Relaxed structures: HfTiIr2Co2Zn2

In HfTiIr2Co2Zn2, one Ti atom in 4 was replaced by Mg or Ta. All runs used one cell of 32 atoms, in which the atoms and the lattice relaxed.

HfTiIr2Co2Zn2 (P-4m2), relaxed in HSE06:
{"group": "P-4m2", "cell": {"a": 4.267, "c": 6.065}, "sites": [["Co", "2g", 0, 0.5, 0.2606], ["Hf", "1a", 0, 0, 0], ["Ir", "2g", 0, 0.5, 0.7386], ["Ti", "1c", 0.5, 0.5, 0.5], ["Zn", "1b", 0.5, 0.5, 0], ["Zn", "1d", 0, 0, 0.5]]}

HfTiIr2Co2Zn2 (P-4m2), relaxed in HISS:
{"group": "P-4m2", "cell": {"a": 4.25, "c": 6.042}, "sites": [["Co", "2g", 0, 0.5, 0.2604], ["Hf", "1a", 0, 0, 0], ["Ir", "2g", 0, 0.5, 0.7384], ["Ti", "1c", 0.5, 0.5, 0.5], ["Zn", "1b", 0.5, 0.5, 0], ["Zn", "1d", 0, 0, 0.5]]}

Mg substituting for Ti in HfTiIr2Co2Zn2 (P-4m2), 1 in 4, relaxed in r2SCAN:
{"group": "I-4m2", "cell": {"a": 8.541, "c": 12.117}, "sites": [["Co", "8i", 0, 0.246, 0.3707], ["Co", "8i", 0, 0.2517, 0.8692], ["Hf", "8g", 0.2499, 0.2499, 0], ["Ir", "8i", 0, 0.2468, 0.1295], ["Ir", "8i", 0, 0.2506, 0.6305], ["Mg", "2c", 0, 0.5, 0.25], ["Ti", "2d", 0, 0.5, 0.75], ["Ti", "4e", 0, 0, 0.2502], ["Zn", "2a", 0, 0, 0], ["Zn", "2b", 0, 0, 0.5], ["Zn", "4f", 0, 0.5, 0.0015], ["Zn", "8h", 0.2491, 0.2509, 0.25]]}

Mg substituting for Ti in HfTiIr2Co2Zn2 (P-4m2), 1 in 4, relaxed in PBEsol:
{"group": "I-4m2", "cell": {"a": 8.503, "c": 12.067}, "sites": [["Co", "8i", 0, 0.2455, 0.3707], ["Co", "8i", 0, 0.2516, 0.8691], ["Hf", "8g", 0.2499, 0.2499, 0], ["Ir", "8i", 0, 0.2468, 0.1296], ["Ir", "8i", 0, 0.2507, 0.6304], ["Mg", "2c", 0, 0.5, 0.25], ["Ti", "2d", 0, 0.5, 0.75], ["Ti", "4e", 0, 0, 0.2503], ["Zn", "2a", 0, 0, 0], ["Zn", "2b", 0, 0, 0.5], ["Zn", "4f", 0, 0.5, 0.0014], ["Zn", "8h", 0.2492, 0.2508, 0.25]]}

Mg substituting for Ti in HfTiIr2Co2Zn2 (P-4m2), 1 in 4, relaxed in HSE06:
{"group": "I-4m2", "cell": {"a": 8.549, "c": 12.124}, "sites": [["Co", "8i", 0, 0.2463, 0.3707], ["Co", "8i", 0, 0.2516, 0.8693], ["Hf", "8g", 0.2498, 0.2498, 0], ["Ir", "8i", 0, 0.2458, 0.1294], ["Ir", "8i", 0, 0.2507, 0.6309], ["Mg", "2c", 0, 0.5, 0.25], ["Ti", "2d", 0, 0.5, 0.75], ["Ti", "4e", 0, 0, 0.2499], ["Zn", "2a", 0, 0, 0], ["Zn", "2b", 0, 0, 0.5], ["Zn", "4f", 0, 0.5, 0.0016], ["Zn", "8h", 0.2488, 0.2512, 0.25]]}

Ta substituting for Ti in HfTiIr2Co2Zn2 (P-4m2), 1 in 4, relaxed in r2SCAN:
{"group": "I-4m2", "cell": {"a": 8.528, "c": 12.219}, "sites": [["Co", "8i", 0, 0.2491, 0.3698], ["Co", "8i", 0, 0.2491, 0.87], ["Hf", "8g", 0.2498, 0.2498, 0.5], ["Ir", "8i", 0, 0.2484, 0.1298], ["Ir", "8i", 0, 0.2498, 0.6303], ["Ta", "2c", 0, 0.5, 0.25], ["Ti", "2d", 0, 0.5, 0.75], ["Ti", "4e", 0, 0, 0.2502], ["Zn", "2a", 0, 0, 0], ["Zn", "2b", 0, 0, 0.5], ["Zn", "4f", 0, 0.5, 0.5012], ["Zn", "8h", 0.2489, 0.2511, 0.75]]}

Ta substituting for Ti in HfTiIr2Co2Zn2 (P-4m2), 1 in 4, relaxed in PBEsol:
{"group": "I-4m2", "cell": {"a": 8.473, "c": 12.213}, "sites": [["Co", "8i", 0, 0.2489, 0.3697], ["Co", "8i", 0, 0.2491, 0.8697], ["Hf", "8g", 0.2497, 0.2497, 0.5], ["Ir", "8i", 0, 0.248, 0.1297], ["Ir", "8i", 0, 0.2498, 0.6304], ["Ta", "2c", 0, 0.5, 0.25], ["Ti", "2d", 0, 0.5, 0.75], ["Ti", "4e", 0, 0, 0.2503], ["Zn", "2a", 0, 0, 0], ["Zn", "2b", 0, 0, 0.5], ["Zn", "4f", 0, 0.5, 0.5011], ["Zn", "8h", 0.249, 0.251, 0.75]]}

Ta substituting for Ti in HfTiIr2Co2Zn2 (P-4m2), 1 in 4, relaxed in HSE06:
{"group": "I-4m2", "cell": {"a": 8.536, "c": 12.213}, "sites": [["Co", "8i", 0, 0.2486, 0.3701], ["Co", "8i", 0, 0.2491, 0.87], ["Hf", "8g", 0.2498, 0.2498, 0.5], ["Ir", "8i", 0, 0.2488, 0.1303], ["Ir", "8i", 0, 0.2497, 0.6306], ["Ta", "2c", 0, 0.5, 0.25], ["Ti", "2d", 0, 0.5, 0.75], ["Ti", "4e", 0, 0, 0.2503], ["Zn", "2a", 0, 0, 0], ["Zn", "2b", 0, 0, 0.5], ["Zn", "4f", 0, 0.5, 0.5014], ["Zn", "8h", 0.2488, 0.2512, 0.75]]}

Ta substituting for Ti in HfTiIr2Co2Zn2 (P-4m2), 1 in 4, relaxed in HISS:
{"group": "I-4m2", "cell": {"a": 8.498, "c": 12.176}, "sites": [["Co", "8i", 0, 0.2486, 0.3701], ["Co", "8i", 0, 0.2491, 0.8699], ["Hf", "8g", 0.2497, 0.2497, 0.5], ["Ir", "8i", 0, 0.2487, 0.1303], ["Ir", "8i", 0, 0.2497, 0.6307], ["Ta", "2c", 0, 0.5, 0.25], ["Ti", "2d", 0, 0.5, 0.75], ["Ti", "4e", 0, 0, 0.2503], ["Zn", "2a", 0, 0, 0], ["Zn", "2b", 0, 0, 0.5], ["Zn", "4f", 0, 0.5, 0.5014], ["Zn", "8h", 0.2488, 0.2512, 0.75]]}
